Relaxed structures: CaYRh2

In CaYRh2, every Y atom was replaced by Sc, La or Lu. Each began in the structure of CaYRh2, and the atoms and the lattice relaxed within its symmetry.

CaYRh2 (P4/mmm), relaxed in LDA (GPAW):
{"group": "P4/mmm", "cell": {"a": 3.338, "c": 6.724}, "sites": [["Ca", "1a", 0, 0, 0], ["Rh", "2h", 0.5, 0.5, 0.2651], ["Y", "1b", 0, 0, 0.5]]}

CaYRh2 (P4/mmm), relaxed in OFR2 (VASP):
{"group": "P4/mmm", "cell": {"a": 3.378, "c": 6.838}, "sites": [["Ca", "1a", 0, 0, 0], ["Rh", "2h", 0.5, 0.5, 0.2662], ["Y", "1b", 0, 0, 0.5]]}

CaScRh2 (P4/mmm), relaxed in PBEsol (our DFT code):
{"group": "P4/mmm", "cell": {"a": 3.226, "c": 6.756}, "sites": [["Ca", "1a", 0, 0, 0], ["Rh", "2h", 0.5, 0.5, 0.2795], ["Sc", "1b", 0, 0, 0.5]]}

CaScRh2 (P4/mmm), relaxed in LDA (GPAW):
{"group": "P4/mmm", "cell": {"a": 3.195, "c": 6.698}, "sites": [["Ca", "1a", 0, 0, 0], ["Rh", "2h", 0.5, 0.5, 0.2793], ["Sc", "1b", 0, 0, 0.5]]}

CaScRh2 (P4/mmm), relaxed in OFR2 (VASP):
{"group": "P4/mmm", "cell": {"a": 3.242, "c": 6.774}, "sites": [["Ca", "1a", 0, 0, 0], ["Rh", "2h", 0.5, 0.5, 0.2796], ["Sc", "1b", 0, 0, 0.5]]}

CaLaRh2 (P4/mmm), relaxed in PBEsol (our DFT code):
{"group": "P4/mmm", "cell": {"a": 3.49, "c": 6.802}, "sites": [["Ca", "1a", 0, 0, 0], ["La", "1b", 0, 0, 0.5], ["Rh", "2h", 0.5, 0.5, 0.2668]]}

CaLaRh2 (P4/mmm), relaxed in LDA (GPAW):
{"group": "P4/mmm", "cell": {"a": 3.475, "c": 6.693}, "sites": [["Ca", "1a", 0, 0, 0], ["La", "1b", 0, 0, 0.5], ["Rh", "2h", 0.5, 0.5, 0.2642]]}

CaLaRh2 (P4/mmm), relaxed in OFR2 (VASP):
{"group": "P4/mmm", "cell": {"a": 3.501, "c": 6.84}, "sites": [["Ca", "1a", 0, 0, 0], ["La", "1b", 0, 0, 0.5], ["Rh", "2h", 0.5, 0.5, 0.2653]]}

CaLuRh2 (P4/mmm), relaxed in PBEsol (our DFT code):
{"group": "P4/mmm", "cell": {"a": 3.315, "c": 6.783}, "sites": [["Ca", "1a", 0, 0, 0], ["Lu", "1b", 0, 0, 0.5], ["Rh", "2h", 0.5, 0.5, 0.27]]}

CaLuRh2 (P4/mmm), relaxed in OFR2 (VASP):
{"group": "P4/mmm", "cell": {"a": 3.326, "c": 6.814}, "sites": [["Ca", "1a", 0, 0, 0], ["Lu", "1b", 0, 0, 0.5], ["Rh", "2h", 0.5, 0.5, 0.271]]}

CaScRh2 (P4/mmm), held on the lattice of CaYRh2, relaxed in r2SCAN (our DFT code):
{"group": "P4/mmm", "cell": {"a": 3.399, "c": 6.872}, "sites": [["Ca", "1a", 0, 0, 0], ["Rh", "2h", 0.5, 0.5, 0.2851], ["Sc", "1b", 0, 0, 0.5]]}

CaScRh2 (P4/mmm), held on the lattice of CaYRh2, relaxed in PBEsol (our DFT code):
{"group": "P4/mmm", "cell": {"a": 3.366, "c": 6.805}, "sites": [["Ca", "1a", 0, 0, 0], ["Rh", "2h", 0.5, 0.5, 0.2845], ["Sc", "1b", 0, 0, 0.5]]}

CaScRh2 (P4/mmm), held on the lattice of CaYRh2, relaxed in LDA (GPAW):
{"group": "P4/mmm", "cell": {"a": 3.338, "c": 6.724}, "sites": [["Ca", "1a", 0, 0, 0], ["Rh", "2h", 0.5, 0.5, 0.284], ["Sc", "1b", 0, 0, 0.5]]}

CaScRh2 (P4/mmm), held on the lattice of CaYRh2, relaxed in OFR2 (VASP):
{"group": "P4/mmm", "cell": {"a": 3.378, "c": 6.837}, "sites": [["Ca", "1a", 0, 0, 0], ["Rh", "2h", 0.5, 0.5, 0.2847], ["Sc", "1b", 0, 0, 0.5]]}
